Relaxed structures: Ti2Te

In Ti2Te, one Ti atom in 18 was replaced by Zr, Hf or Pb. All runs used one cell of 27 atoms, in which the atoms and the lattice relaxed.

Ti2Te (I4/mmm), relaxed in r2SCAN-L (VASP):
{"group": "I4/mmm", "cell": {"a": 3.537, "c": 8.777}, "sites": [["Te", "2a", 0, 0, 0], ["Ti", "4e", 0, 0, 0.3308]]}

Ti2Te (I4/mmm), relaxed in HSE06 (our DFT code):
{"group": "I4/mmm", "cell": {"a": 3.515, "c": 8.668}, "sites": [["Te", "2a", 0, 0, 0], ["Ti", "4e", 0, 0, 0.3327]]}

Zr substituting for Ti in Ti2Te (I4/mmm), 1 in 18, relaxed in r2SCAN (our DFT code):
{"group": "I4mm", "cell": {"a": 10.648, "c": 8.817}, "sites": [["Te", "2a", 0, 0, 0.3366], ["Te", "8c", 0.1683, 0.1683, 0.8312], ["Te", "8d", 0, 0.3334, 0.3339], ["Ti", "2a", 0, 0, 0.6597], ["Ti", "8c", 0.1665, 0.1665, 0.5019], ["Ti", "8c", 0.1691, 0.1691, 0.1665], ["Ti", "8d", 0, 0.3339, 0.6648], ["Ti", "8d", 0, 0.334, 0.0023], ["Zr", "2a", 0, 0, 0.0013]]}

Zr substituting for Ti in Ti2Te (I4/mmm), 1 in 18, relaxed in PBEsol (our DFT code):
{"group": "I4mm", "cell": {"a": 10.515, "c": 8.766}, "sites": [["Te", "2a", 0, 0, 0.3365], ["Te", "8c", 0.1684, 0.1684, 0.8313], ["Te", "8d", 0, 0.3334, 0.3338], ["Ti", "2a", 0, 0, 0.6591], ["Ti", "8c", 0.1664, 0.1664, 0.5033], ["Ti", "8c", 0.1691, 0.1691, 0.1652], ["Ti", "8d", 0, 0.3339, 0.6633], ["Ti", "8d", 0, 0.334, 0.0036], ["Zr", "2a", 0, 0, 0.0023]]}

Zr substituting for Ti in Ti2Te (I4/mmm), 1 in 18, relaxed in r2SCAN-L (VASP):
{"group": "I4mm", "cell": {"a": 10.655, "c": 8.831}, "sites": [["Te", "2a", 0, 0, 0.3365], ["Te", "8c", 0.1683, 0.1683, 0.8312], ["Te", "8d", 0, 0.3334, 0.3339], ["Ti", "2a", 0, 0, 0.6594], ["Ti", "8c", 0.1665, 0.1665, 0.5023], ["Ti", "8c", 0.1693, 0.1693, 0.1662], ["Ti", "8d", 0, 0.3339, 0.6643], ["Ti", "8d", 0, 0.3339, 0.0028], ["Zr", "2a", 0, 0, 0.0015]]}

Zr substituting for Ti in Ti2Te (I4/mmm), 1 in 18, relaxed in HSE06 (our DFT code):
{"group": "I4mm", "cell": {"a": 10.591, "c": 8.72}, "sites": [["Te", "2a", 0, 0, 0.3365], ["Te", "8c", 0.1682, 0.1682, 0.8311], ["Te", "8d", 0, 0.3332, 0.3339], ["Ti", "2a", 0, 0, 0.6603], ["Ti", "8c", 0.1665, 0.1665, 0.5001], ["Ti", "8c", 0.1691, 0.1691, 0.1685], ["Ti", "8d", 0, 0.3339, 0.6672], ["Ti", "8d", 0, 0.3341, 0.9999], ["Zr", "2a", 0, 0, 0.0005]]}

Hf substituting for Ti in Ti2Te (I4/mmm), 1 in 18, relaxed in r2SCAN (our DFT code):
{"group": "I4mm", "cell": {"a": 10.637, "c": 8.812}, "sites": [["Hf", "2a", 0, 0, 0.0009], ["Te", "2a", 0, 0, 0.3366], ["Te", "8c", 0.168, 0.168, 0.831], ["Te", "8d", 0, 0.3335, 0.3341], ["Ti", "2a", 0, 0, 0.6608], ["Ti", "8c", 0.1667, 0.1667, 0.5019], ["Ti", "8c", 0.1685, 0.1685, 0.1663], ["Ti", "8d", 0, 0.3332, 0.0026], ["Ti", "8d", 0, 0.3339, 0.6646]]}

Hf substituting for Ti in Ti2Te (I4/mmm), 1 in 18, relaxed in PBEsol (our DFT code):
{"group": "I4mm", "cell": {"a": 10.506, "c": 8.763}, "sites": [["Hf", "2a", 0, 0, 0.002], ["Te", "2a", 0, 0, 0.3366], ["Te", "8c", 0.1682, 0.1682, 0.831], ["Te", "8d", 0, 0.3335, 0.334], ["Ti", "2a", 0, 0, 0.6599], ["Ti", "8c", 0.1666, 0.1666, 0.5033], ["Ti", "8c", 0.1686, 0.1686, 0.165], ["Ti", "8d", 0, 0.3332, 0.0039], ["Ti", "8d", 0, 0.3338, 0.6632]]}

Hf substituting for Ti in Ti2Te (I4/mmm), 1 in 18, relaxed in r2SCAN-L (VASP):
{"group": "I4mm", "cell": {"a": 10.643, "c": 8.827}, "sites": [["Hf", "2a", 0, 0, 0.001], ["Te", "2a", 0, 0, 0.3365], ["Te", "8c", 0.168, 0.168, 0.831], ["Te", "8d", 0, 0.3335, 0.3341], ["Ti", "2a", 0, 0, 0.6605], ["Ti", "8c", 0.1666, 0.1666, 0.5023], ["Ti", "8c", 0.1686, 0.1686, 0.1659], ["Ti", "8d", 0, 0.3331, 0.0031], ["Ti", "8d", 0, 0.3339, 0.6641]]}

Hf substituting for Ti in Ti2Te (I4/mmm), 1 in 18, relaxed in HSE06 (our DFT code):
{"group": "I4mm", "cell": {"a": 10.582, "c": 8.72}, "sites": [["Hf", "2a", 0, 0, 0], ["Te", "2a", 0, 0, 0.3369], ["Te", "8c", 0.1681, 0.1681, 0.8307], ["Te", "8d", 0, 0.3335, 0.3341], ["Ti", "2a", 0, 0, 0.6615], ["Ti", "8c", 0.1667, 0.1667, 0.5], ["Ti", "8c", 0.1686, 0.1686, 0.1685], ["Ti", "8d", 0, 0.3333, 0.0006], ["Ti", "8d", 0, 0.3339, 0.6666]]}

Pb substituting for Ti in Ti2Te (I4/mmm), 1 in 18, relaxed in r2SCAN (our DFT code):
{"group": "I4mm", "cell": {"a": 10.712, "c": 8.872}, "sites": [["Pb", "2a", 0, 0, 0.0061], ["Te", "2a", 0, 0, 0.3573], ["Te", "8c", 0.1745, 0.1745, 0.8228], ["Te", "8d", 0, 0.3337, 0.3327], ["Ti", "2a", 0, 0, 0.6682], ["Ti", "8c", 0.1669, 0.1669, 0.1691], ["Ti", "8c", 0.1674, 0.1674, 0.5015], ["Ti", "8d", 0, 0.333, 0.6649], ["Ti", "8d", 0, 0.3357, 0.0011]]}

Pb substituting for Ti in Ti2Te (I4/mmm), 1 in 18, relaxed in PBEsol (our DFT code):
{"group": "I4mm", "cell": {"a": 10.58, "c": 8.819}, "sites": [["Pb", "2a", 0, 0, 0.0056], ["Te", "2a", 0, 0, 0.3556], ["Te", "8c", 0.1746, 0.1746, 0.8233], ["Te", "8d", 0, 0.3338, 0.3329], ["Ti", "2a", 0, 0, 0.6668], ["Ti", "8c", 0.167, 0.167, 0.168], ["Ti", "8c", 0.1674, 0.1674, 0.5028], ["Ti", "8d", 0, 0.3328, 0.6635], ["Ti", "8d", 0, 0.3351, 0.0026]]}

Pb substituting for Ti in Ti2Te (I4/mmm), 1 in 18, relaxed in r2SCAN-L (VASP):
{"group": "I4mm", "cell": {"a": 10.722, "c": 8.89}, "sites": [["Pb", "2a", 0, 0, 0.0063], ["Te", "2a", 0, 0, 0.3569], ["Te", "8c", 0.1744, 0.1744, 0.8228], ["Te", "8d", 0, 0.3336, 0.3329], ["Ti", "2a", 0, 0, 0.6675], ["Ti", "8c", 0.1674, 0.1674, 0.1685], ["Ti", "8c", 0.1674, 0.1674, 0.5019], ["Ti", "8d", 0, 0.333, 0.6645], ["Ti", "8d", 0, 0.3356, 0.0017]]}

Pb substituting for Ti in Ti2Te (I4/mmm), 1 in 18, relaxed in HSE06 (our DFT code):
{"group": "I4mm", "cell": {"a": 10.656, "c": 8.784}, "sites": [["Pb", "2a", 0, 0, 0.0027], ["Te", "2a", 0, 0, 0.3543], ["Te", "8c", 0.1745, 0.1745, 0.8231], ["Te", "8d", 0, 0.3334, 0.333], ["Ti", "2a", 0, 0, 0.6654], ["Ti", "8c", 0.1659, 0.1659, 0.1715], ["Ti", "8c", 0.1668, 0.1668, 0.4999], ["Ti", "8d", 0, 0.3328, 0.6677], ["Ti", "8d", 0, 0.3368, 0.9992]]}
